Relaxed structures: InGaSb2

The amount of Sn in InGaSb2 was varied, by putting it in place of one Sb atom (next to 1 Ga and 3 In) in cells of 36, 16 and 8 atoms. In each cell the atoms and the lattice relaxed.

InGaSb2 (P3m1), relaxed in WC (ABINIT):
{"group": "P3m1", "cell": {"a": 4.454, "c": 7.35}, "sites": [["Ga", "1a", 0, 0, 0.0135], ["In", "1c", "2/3", "1/3", 0.5093], ["Sb", "1a", 0, 0, 0.6519], ["Sb", "1c", "2/3", "1/3", 0.1253]]}

InGaSb2 (P3m1), relaxed in RPBE (SIESTA):
{"group": "P3m1", "cell": {"a": 4.6, "c": 7.591}, "sites": [["Ga", "1c", "2/3", "1/3", 0.9877], ["In", "1b", "1/3", "2/3", 0.4896], ["Sb", "1b", "1/3", "2/3", 0.8733], ["Sb", "1c", "2/3", "1/3", 0.3495]]}

Sn substituting for Sb (next to 1 Ga and 3 In) in InGaSb2 (P3m1), 5.56% Sn, relaxed in PBE (VASP):
{"group": "R3m", "cell": {"a": 13.563, "c": 22.547}, "sites": [["Ga", "3a", 0, 0, 0.1069], ["Ga", "3a", 0, 0, 0.4409], ["Ga", "3a", 0, 0, 0.7741], ["Ga", "18c", 0.0006, 0.3326, 0.4403], ["In", "9b", 0.1091, 0.2181, 0.6095], ["In", "9b", 0.1099, 0.555, 0.9404], ["In", "9b", 0.1108, 0.5554, 0.6085], ["Sb", "3a", 0, 0, 0.2269], ["Sb", "3a", 0, 0, 0.8941], ["Sb", "9b", 0.1101, 0.5551, 0.4031], ["Sb", "9b", 0.1108, 0.5554, 0.7359], ["Sb", "9b", 0.1109, 0.2218, 0.4011], ["Sb", "18c", 0.0007, 0.3354, 0.2269], ["Sn", "3a", 0, 0, 0.5584]]}

Sn substituting for Sb (next to 1 Ga and 3 In) in InGaSb2 (P3m1), 5.56% Sn, relaxed in RPBE (SIESTA):
{"group": "R3m", "cell": {"a": 13.774, "c": 22.886}, "sites": [["Ga", "3a", 0, 0, 0.1074], ["Ga", "3a", 0, 0, 0.4402], ["Ga", "3a", 0, 0, 0.7747], ["Ga", "18c", 0.0006, 0.3326, 0.7737], ["In", "9b", 0.1093, 0.2186, 0.9426], ["In", "9b", 0.1101, 0.555, 0.2738], ["In", "9b", 0.1109, 0.5555, 0.9416], ["Sb", "3a", 0, 0, 0.2276], ["Sb", "3a", 0, 0, 0.5605], ["Sb", "9b", 0.1101, 0.5551, 0.7362], ["Sb", "9b", 0.1108, 0.5554, 0.069], ["Sb", "9b", 0.1109, 0.2217, 0.7343], ["Sb", "18c", 0.0007, 0.3351, 0.5604], ["Sn", "3a", 0, 0, 0.8923]]}

Sn substituting for Sb (next to 1 Ga and 3 In) in InGaSb2 (P3m1), 12.5% Sn, relaxed in PBE (VASP):
16
Lattice="-3.8968 2.2518 7.5726 3.8985 -2.2488 7.5726 -0.0076 8.9882 0.0018" pbc="T T T"
In 1.334 2.205 3.827
In 1.318 6.783 3.78
Sb -1.283 2.279 4.935
Sb -1.272 6.72 4.949
Ga -1.292 2.262 7.648
Ga 2.589 -0.016 7.661
Ga 2.574 4.504 7.66
Ga -1.284 6.731 7.66
Sb 1.307 2.243 8.538
Sb -2.608 4.504 8.538
Sb -2.609 8.983 8.489
Sb 1.293 6.74 8.591
In 1.243 2.259 11.4
In 1.289 6.734 11.478
Sb -1.339 6.761 12.522
Sn -1.306 2.238 12.587

Sn substituting for Sb (next to 1 Ga and 3 In) in InGaSb2 (P3m1), 12.5% Sn, relaxed in RPBE (SIESTA):
16
Lattice="-3.9615 2.29 7.6819 3.9639 -2.2858 7.6819 -0.0094 9.1353 0.0025" pbc="T T T"
In 1.335 6.888 3.848
In 1.35 2.246 3.886
Sb -1.306 2.314 5.005
Sb -1.3 6.836 5.016
Ga 2.633 -0.016 7.76
Ga -1.314 2.3 7.764
Ga 2.618 4.575 7.773
Ga -1.31 6.843 7.773
Sb -2.654 9.131 8.624
Sb 1.33 2.278 8.664
Sb -2.655 4.579 8.664
Sb 1.314 6.851 8.712
In 1.271 2.294 11.568
In 1.311 6.847 11.64
Sb -1.354 6.87 12.698
Sn -1.325 2.281 12.753

Sn substituting for Sb (next to 1 Ga and 3 In) in InGaSb2 (P3m1), 25% Sn, relaxed in PBE (VASP):
8
Lattice="3.8761 -2.2379 0 3.8761 2.2379 0 0 0 15.2953" pbc="T T T"
Ga 2.584 0 0.051
Sb 5.168 0 0.937
In 5.168 0 3.796
Sn 2.584 0 5.083
Ga 2.584 0 7.766
Sb 5.168 0 8.667
In 5.168 0 11.526
Sb 2.584 0 12.649

Sn substituting for Sb (next to 1 Ga and 3 In) in InGaSb2 (P3m1), 25% Sn, relaxed in WC (ABINIT):
8
Lattice="3.8058 -2.1973 0 3.8058 2.1973 0 0 0 15.0292" pbc="T T T"
Ga 2.537 0 0.057
Sb 5.074 0 0.925
In 5.074 0 3.734
Sn 2.537 0 4.991
Ga 2.537 0 7.625
Sb 5.074 0 8.509
In 5.074 0 11.319
Sb 2.537 0 12.435

Sn substituting for Sb (next to 1 Ga and 3 In) in InGaSb2 (P3m1), 25% Sn, relaxed in SCAN (GPAW):
8
Lattice="3.803 -2.1956 0 3.803 2.1956 0 0 0 14.9805" pbc="T T T"
Ga 2.535 0 0.058
Sb 5.071 0 0.928
In 5.071 0 3.73
Sn 2.535 0 4.964
Ga 2.535 0 7.596
Sb 5.071 0 8.483
In 5.071 0 11.287
Sb 2.535 0 12.39

Sn substituting for Sb (next to 1 Ga and 3 In) in InGaSb2 (P3m1), 25% Sn, relaxed in RPBE (SIESTA):
8
Lattice="3.9413 -2.2755 0 3.9413 2.2755 0 0 0 15.5268" pbc="T T T"
Ga 2.628 0 0.044
Sb 5.255 0 0.944
In 5.255 0 3.845
Sn 2.628 0 5.162
Ga 2.628 0 7.894
Sb 5.255 0 8.808
In 5.255 0 11.712
Sb 2.628 0 12.829
